Relaxed structures: SrGeMoO6

Films of SrGeMoO6 with (11-20) faces were cut to different thicknesses. Each has the bulk's composition, and bare surfaces. Indices refer to the conventional cell of the ordered crystal (P312). The in-plane lattice was held at the bulk's, and all atoms relaxed.

The (11-20) surface of SrGeMoO6 (P312), 5.2 Å film, relaxed in PBE (GPAW):
18
Lattice="5.4052 0 0 0 8.9219 0 0 0 17.586" pbc="T T F"
O 1.947 4.021 5.662
O 2.313 8.881 7.142
Mo 2.092 4.415 7.293
O 0.973 6.107 7.47
O 3.442 5.898 7.645
Ge 2.283 7.295 7.808
O 3.348 3.132 7.94
Sr 0.334 1.188 8.035
O 0.746 3.672 8.21
O 4.659 8.133 9.376
Sr 5.071 5.649 9.551
O 2.058 7.593 9.646
Ge 3.123 2.834 9.778
O 1.963 1.437 9.941
O 4.432 1.646 10.116
Mo 3.314 8.876 10.293
O 3.092 4.42 10.444
O 3.458 8.482 11.924

The (11-20) surface of SrGeMoO6 (P312), 7.7 Å film, relaxed in PBE (GPAW):
27
Lattice="5.4052 0 0 0 8.9219 0 0 0 20.1641" pbc="T T F"
O 1.375 3.49 6.383
O 1.287 8.654 6.525
O 3.164 6.001 7.017
Mo 2.178 4.49 7.518
Ge 1.95 7.409 7.513
O 0.817 5.883 7.691
Sr 5.307 1.253 7.778
O 3.43 3.26 8.234
O 3.475 8.471 8.391
O 1.511 4.202 9.345
O 1.308 7.853 9.278
O 1.534 1.512 9.745
Ge 2.703 2.974 10.082
Sr 0 5.945 10.082
Mo 2.703 8.872 10.082
O 3.871 1.512 10.419
O 3.894 4.202 10.819
O 4.098 7.853 10.886
O 1.931 8.471 11.773
O 1.975 3.26 11.93
Sr 0.098 1.253 12.386
O 4.589 5.883 12.473
Mo 3.227 4.49 12.646
Ge 3.455 7.409 12.651
O 2.241 6.001 13.147
O 4.118 8.654 13.639
O 4.03 3.49 13.781

The (11-20) surface of SrGeMoO6 (P312), 10.3 Å film, relaxed in PBE (GPAW):
36
Lattice="5.4052 0 0 0 8.9219 0 0 0 22.7422" pbc="T T F"
O 2.425 8.728 6.396
O 1.799 3.128 6.504
O 1.402 5.906 6.736
Ge 2.502 7.274 7.318
Sr 0.608 1.056 7.439
Mo 2.186 4.414 7.612
O 3.638 5.947 7.785
O 3.635 3.541 8.596
O 1.084 4.287 8.939
O 4.253 8.55 8.86
O 1.735 7.805 8.952
O 2.018 1.537 9.375
Sr 5.148 6.122 9.915
Mo 2.954 0.011 10.021
Ge 3.065 2.95 10.24
O 3.996 1.507 10.853
O 3.811 4.337 11.213
O 3.73 7.658 11.266
O 1.675 3.197 11.476
O 1.595 8.798 11.529
O 1.41 5.968 11.889
Ge 2.34 7.411 12.503
Mo 2.451 4.472 12.721
Sr 0.257 1.661 12.828
O 3.387 5.998 13.368
O 3.67 3.344 13.791
O 4.322 8.748 13.803
O 1.152 4.089 13.882
O 1.77 8.002 14.147
O 1.767 1.486 14.957
Mo 3.219 8.875 15.13
Sr 4.797 5.517 15.303
Ge 2.904 2.813 15.424
O 4.004 1.445 16.006
O 3.606 7.589 16.238
O 2.98 4.267 16.346
